Crystal record: Fe2CoPd (Cmcm)

The starting structure is that of CoFe (Pm-3m), with 1/2 of the Co replaced by Pd in one ordered arrangement.

Method
PBEsol: plane-wave DFT (GPAW), gave the structure

Computing times, on virtual CPUs of a shared server
Method | k-points | One run
PBEsol (GPAW) | 8×8×9 | 3.9 min on 8 CPUs
One run is the wall time to compute the 8-atom cell from scratch, at fixed geometry with those k-points, plus any analysis of its bands, orbitals and charges, which differs between methods.

The density of states is a broadened average over interpolated bands, and can be 20% or more from the value at the Fermi level itself. Bulk Fe2CoPd was computed with parallel spins. At its relaxed geometry under PBEsol, one antiparallel start ends about 35 meV per magnetic atom higher, and no other order was tried.

Structure
The crystal is orthorhombic (Cmcm). Its primitive cell in POSCAR format:
Fe2CoPd
1.0
2.8894 -4.1726 0
2.8894 4.1726 0
0 0 4.0518
Fe Co Pd
4 2 2
Direct
0.8938 0.6882 0.75
0.6882 0.8938 0.25
0.3118 0.1062 0.75
0.1062 0.3118 0.25
0.1624 0.8376 0.25
0.8376 0.1624 0.75
0.6232 0.3768 0.25
0.3768 0.6232 0.75

Properties
Property | PBEsol
Formation energy (eV/atom) | 0.065
Spin moment per atom (μB) | 1.84
Volume per atom (Å³) | 12.21
Density of states at E_F (states/eV per atom) | 0.74

It has no band gap in PBEsol. The machine-learned potential MACE-MPA-0 has no result, as it relaxes the parent to another structure.

Stability
In PBEsol it is unstable against its elements.